Relaxed structures from a DFT study of C on Se's site in As2Se3 (C2/m)

They can include metastable forms and reference structures, such as a clean host or a free molecule. Learned potentials proposed many of the starting structures, and made any amorphous part.

A periodic cell (As20CSe29), relaxed in DD-RSH-CAM:
50
Lattice="-0.8078 0 9.4708 6.8407 -9.333 0.0162 6.8407 9.333 0.0162" pbc="T T T"
Se 5.344 -1.993 0.14
Se 5.242 1.644 0.079
Se 8.487 5.82 0.092
Se 5.009 5.509 0.309
Se 4.956 -5.589 0.418
Se 11.707 0.096 0.404
As 9.443 -3.793 0.975
As 2.79 1.754 0.965
As 2.507 -1.702 1.39
As 9.435 0.055 1.439
As 9.211 3.899 1.564
Se 6.986 -3.784 2.606
Se 7.158 -7.379 2.687
Se 6.919 -0.153 2.747
Se 6.984 3.622 2.803
Se 7.38 7.738 2.885
Se 10.185 -1.935 3.049
Se 10.066 1.697 3.243
Se 3.372 3.928 3.235
Se 3.501 -3.825 3.255
As 7.887 -5.514 4.03
As 7.991 -1.969 4
As 7.811 1.78 4.095
As 1.011 0.269 4.303
As 4.294 2.071 4.43
C 2.986 0.594 4.565
As 8.496 5.537 4.72
As 4.079 -1.053 4.833
As 4.847 -5.69 5.396
As 11.652 0 5.44
As 5.127 5.732 5.468
Se 9.347 3.608 6.12
Se 2.37 -1.957 6.231
Se 2.688 1.813 6.161
Se 9.679 -3.754 6.292
Se 9.373 -0.126 6.303
Se 5.662 -0.188 6.447
Se 5.65 -7.522 6.804
Se 5.718 -3.974 6.806
Se 5.833 7.619 6.838
Se 6.011 4.001 6.874
As 10.076 -1.805 8.003
As 3.811 3.86 8.043
As 3.837 -0.184 8.052
As 3.709 -3.802 8.219
As 10.037 1.941 8.476
Se 7.814 -2.032 8.945
Se 7.937 -5.846 9.038
Se 0.956 -0.025 9.165
Se 7.723 1.913 9.272

A periodic cell (As20CSe29, charge -1, net moment 1 μB), relaxed in DD-RSH-CAM:
50
Lattice="-0.8078 0 9.4708 6.8407 -9.333 0.0162 6.8407 9.333 0.0162" pbc="T T T"
Se 5.038 -5.511 0.193
Se 11.94 0.063 0.318
Se 5.093 1.693 0.443
Se 5.072 5.624 0.442
Se 4.989 -1.873 0.472
As 2.594 -1.705 1.184
As 9.422 3.81 1.169
As 9.587 -3.848 1.363
As 9.645 0.042 1.472
As 2.786 1.462 1.549
Se 7.035 -7.406 2.47
Se 7.09 -3.75 2.719
C 2.816 -0.313 2.721
Se 7.216 0.017 2.754
Se 7.225 3.768 2.811
Se 6.902 7.331 2.833
Se 3.505 -3.618 3.168
Se 10.378 1.901 3.308
Se 10.286 -1.906 3.418
Se 3.395 3.587 3.372
As 1.194 -0.105 3.838
As 4.094 -1.259 3.918
As 7.938 -5.717 3.996
As 8.025 -1.892 4.136
As 8.156 1.917 4.135
As 8.165 5.762 4.288
As 11.569 -0.045 5.4
As 4.981 -5.551 5.505
As 4.835 5.572 5.458
As 5.052 1.896 5.597
Se 2.551 -1.591 5.732
Se 9.536 3.799 6.285
Se 9.393 -0.03 6.41
Se 9.487 -3.831 6.477
Se 2.781 1.89 6.453
Se 5.795 7.461 6.745
Se 5.742 -7.561 6.818
Se 5.95 3.823 6.824
Se 5.785 -3.774 6.858
Se 5.869 0.103 6.96
As 3.582 -3.779 8.107
As 3.684 0.084 8.188
As 10.25 1.802 8.165
As 10.25 -1.926 8.305
As 3.367 3.712 8.252
Se 7.76 5.464 9.127
Se 7.971 -5.601 9.244
Se 1.004 0.052 9.181
Se 7.874 1.804 9.334
Se 7.951 -1.898 9.367

A periodic cell (As20CSe29, charge -2), relaxed in DD-RSH-CAM:
50
Lattice="-0.8078 0 9.4708 6.8407 -9.333 0.0162 6.8407 9.333 0.0162" pbc="T T T"
Se 5.035 5.571 0.243
Se 5.099 1.979 0.281
Se 5.03 -5.578 0.426
Se 11.908 -0.028 0.362
Se 5.03 -1.595 0.502
As 2.585 1.958 1.142
As 9.561 3.865 1.31
As 9.371 -3.805 1.442
As 9.6 -0.021 1.39
As 2.733 -1.461 1.593
Se 6.973 7.386 2.633
Se 7.148 -3.624 2.743
Se 7.178 0.08 2.678
Se 7.077 3.768 2.705
Se 7.084 -7.466 2.904
C 2.838 -0.115 3.08
Se 3.516 3.79 3.177
Se 3.414 -3.626 3.313
Se 10.299 -1.813 3.288
Se 10.279 1.939 3.354
As 4.13 0.861 3.93
As 1.161 -0.105 4.035
As 7.979 5.642 4.04
As 8.043 -1.833 4.074
As 8.033 1.917 4.09
As 8.319 -5.909 4.38
As 4.861 -5.562 5.425
As 11.602 0.074 5.43
As 4.909 5.667 5.466
As 4.922 -1.858 5.574
Se 2.689 1.688 5.714
Se 9.482 -3.651 6.269
Se 2.662 -1.883 6.416
Se 9.418 0.09 6.404
Se 9.518 3.824 6.448
Se 5.836 -7.431 6.743
Se 5.91 -3.772 6.76
Se 5.75 3.86 6.806
Se 5.775 7.6 6.786
Se 5.78 -0.093 6.96
As 3.66 3.85 8.107
As 3.307 -3.717 8.198
As 10.172 -1.837 8.214
As 3.634 0.001 8.25
As 10.245 1.9 8.294
Se 7.934 5.593 9.168
Se 7.725 -5.553 9.313
Se 7.872 -1.792 9.266
Se 0.973 0.094 9.278
Se 7.949 1.92 9.264

A periodic cell (As20CSe29, charge -3, net moment 1 μB), relaxed in DD-RSH-CAM:
50
Lattice="-0.8078 0 9.4708 6.8407 -9.333 0.0162 6.8407 9.333 0.0162" pbc="T T T"
Se 4.984 5.542 0.267
Se 5.088 -5.596 0.36
Se 11.894 -0.047 0.378
Se 5.089 -1.643 0.471
Se 4.993 1.906 0.532
As 9.623 3.902 1.238
As 9.292 -3.866 1.414
As 9.578 -0.013 1.435
As 2.59 1.703 1.365
As 2.795 -1.494 1.509
Se 6.988 7.376 2.562
Se 7.078 -3.65 2.721
Se 7.137 0.08 2.67
Se 7.107 3.816 2.7
C 2.882 0.14 2.771
Se 6.977 -7.457 2.902
Se 3.461 3.705 3.129
Se 3.457 -3.545 3.334
Se 10.217 -1.848 3.335
Se 10.252 1.924 3.359
As 1.229 -0.064 3.837
As 8.012 5.689 4.031
As 7.957 -1.865 4.061
As 4.242 0.7 4.06
As 8.012 1.937 4.075
As 8.325 -5.96 4.423
As 4.812 -1.459 5.417
As 5.002 -5.511 5.469
As 11.595 0.037 5.453
As 4.949 5.595 5.54
Se 2.653 1.639 5.705
Se 9.488 -3.755 6.348
Se 2.668 -1.804 6.425
Se 9.399 0.055 6.413
Se 9.581 3.834 6.409
Se 5.819 -7.497 6.781
Se 5.966 -3.811 6.764
Se 5.763 7.586 6.823
Se 5.756 3.847 6.864
Se 5.803 0.023 7.044
As 3.434 -3.692 8.041
As 3.455 3.865 8.163
As 10.142 -1.825 8.275
As 3.683 0.07 8.345
As 10.264 1.901 8.264
Se 8.01 5.61 9.104
Se 7.754 -5.503 9.24
Se 7.834 -1.743 9.283
Se 0.962 0.019 9.26
Se 7.958 1.938 9.302

A periodic cell (As20CSe29, charge -4), relaxed in DD-RSH-CAM:
50
Lattice="-0.8078 0 9.4708 6.8407 -9.333 0.0162 6.8407 9.333 0.0162" pbc="T T T"
Se 4.986 5.536 0.259
Se 5.079 -5.608 0.366
Se 11.894 -0.052 0.386
Se 5.106 -1.657 0.47
Se 4.939 1.886 0.586
As 9.616 3.911 1.208
As 9.298 -3.858 1.422
As 9.58 -0.006 1.424
As 2.543 1.624 1.422
As 2.788 -1.533 1.528
Se 7.01 7.348 2.528
Se 7.08 -3.659 2.703
Se 7.126 0.078 2.68
Se 7.089 3.803 2.704
C 2.86 0.109 2.776
Se 6.921 -7.477 2.978
Se 3.44 3.744 3.14
Se 3.452 -3.582 3.322
Se 10.206 -1.832 3.324
Se 10.244 1.936 3.368
As 1.22 -0.106 3.857
As 8.011 5.669 4.025
As 7.953 -1.865 4.054
As 4.234 0.72 4.079
As 8.006 1.936 4.085
As 8.31 -5.97 4.433
As 4.828 -1.355 5.388
As 5.052 -5.512 5.487
As 11.615 0.041 5.468
As 4.984 5.581 5.529
Se 2.62 1.635 5.718
Se 9.508 -3.754 6.345
Se 2.694 -1.802 6.402
Se 9.406 0.053 6.404
Se 9.613 3.836 6.4
Se 5.825 -7.513 6.81
Se 6.007 -3.823 6.772
Se 5.811 3.85 6.798
Se 5.768 7.592 6.836
Se 5.819 0.075 7.064
As 3.471 -3.654 8.008
As 3.348 3.886 8.183
As 10.145 -1.827 8.282
As 10.258 1.921 8.262
As 3.687 0.084 8.385
Se 7.769 -5.41 9.14
Se 8.033 5.611 9.061
Se 0.969 -0.031 9.238
Se 7.842 -1.725 9.294
Se 7.946 1.934 9.269

A periodic cell (As20CSe29, charge -1, atomic moments summing to 0.7 μB), relaxed in r2SCAN+rVV10:
50
Lattice="-0.8078 0 9.4708 6.8407 -9.333 0.0162 6.8407 9.333 0.0162" pbc="T T T"
Se 5.049 -5.492 0.219
Se 11.954 0.06 0.37
Se 5.031 -1.86 0.48
Se 5.123 1.71 0.463
Se 5.073 5.604 0.476
As 9.375 3.838 1.134
As 2.597 -1.703 1.18
As 9.572 -3.852 1.37
As 9.629 0.051 1.476
As 2.794 1.46 1.537
Se 7.012 -7.405 2.489
Se 7.053 -3.744 2.717
C 2.83 -0.306 2.722
Se 7.177 0.032 2.74
Se 7.165 3.762 2.796
Se 6.898 7.341 2.854
Se 3.501 -3.633 3.168
Se 10.36 1.922 3.298
Se 10.247 -1.899 3.444
Se 3.392 3.586 3.363
As 4.117 -1.255 3.926
As 1.206 -0.091 3.858
As 7.924 -5.717 3.998
As 7.968 -1.88 4.137
As 8.13 1.933 4.124
As 8.157 5.751 4.3
As 11.596 -0.05 5.408
As 5.013 -5.553 5.489
As 4.852 5.558 5.461
As 5.042 1.866 5.584
Se 2.554 -1.597 5.736
Se 9.562 3.79 6.294
Se 9.418 -0.029 6.426
Se 2.76 1.868 6.438
Se 9.496 -3.806 6.481
Se 5.791 -7.552 6.829
Se 5.799 -3.746 6.826
Se 5.974 3.787 6.816
Se 5.828 7.452 6.753
Se 5.889 0.054 6.933
As 3.598 -3.775 8.094
As 3.723 0.066 8.213
As 10.275 1.794 8.188
As 3.353 3.704 8.242
As 10.26 -1.925 8.333
Se 7.738 5.487 9.074
Se 7.943 -5.604 9.234
Se 1.01 0.042 9.155
Se 7.935 -1.891 9.342
Se 7.861 1.801 9.292
